Crystal record: La4AlSbSeS (P-1)

This crystal was derived from La4BiSbSe2 (P2/m) by replacing Bi by Al, then replacing 50% of the Se by S in an ordered pattern.

Method
We optimised the atoms and lattice with plane-wave r2SCAN in our DFT code, keeping the symmetry. For comparison we relaxed it with the hybrid HSE06 (our DFT code) and PBEsol (our DFT code).

Computing times, on virtual CPUs of a shared AMD EPYC server
Method | k-points | One run
r2SCAN (our DFT code) | 4×4×4 | 2.4 min on 2 CPUs
r2SCAN (VASP) | 4×4×4 | not given
PBEsol (our DFT code) | 4×4×4 | 2.9 min on 1 CPU
HSE12s (our DFT code) | 4×4×4 | 1.7 min on 8 CPUs
HSE06 (our DFT code) | 4×4×4 | 96 s on 8 CPUs
One run is the wall time to compute the 16-atom cell from scratch, at fixed geometry with those k-points, plus any analysis of its bands, orbitals and charges, which differs between methods.

The formation energy's elemental references include the S8 molecule. HSE06 tends to make a metal's bands too wide and its moments too large, so a GGA is often nearer to measurement. The density of states is a broadened average over interpolated bands, and can be 20% or more from the value at the Fermi level itself.

Structure
The crystal is triclinic (P-1). Its primitive cell in POSCAR format:
La4AlSbSeS
1.0
-0.0047 8.7007 0.004
2.5481 -4.355 -7.2834
-7.7308 4.3545 -0.0703
S Se Sb La Al
2 2 2 8 2
Direct
0.5 0 0.5
0 0.5 0.5
0 0 0.5
0.5 0.5 0.5
0 0.5 0
0.5 0.5 0
0.7501 0.2436 0.7371
0.2529 0.2405 0.7406
0.2499 0.7564 0.2629
0.7471 0.7595 0.2594
0.252 0.7478 0.7361
0.7569 0.7447 0.7386
0.2431 0.2553 0.2614
0.748 0.2522 0.2639
0 0 0
0.5 0 0

Properties
Property | r2SCAN | HSE06 | PBEsol
Formation energy (eV/atom) | −1.561 | −1.538 | −1.346
Volume per atom (Å³) | 30.70 | 30.29 | 29.14
Density of states within 0.4 eV of E_F (states/eV per atom) | 0.51 | 0.38 | 0.61

It has no band gap in r2SCAN. It has none in HSE12s or HSE06 either.

Stability
Its r2SCAN energy of mixing from La4AlSbSe2 and La4AlSbS2 in the P2/m structure is +4 meV/atom.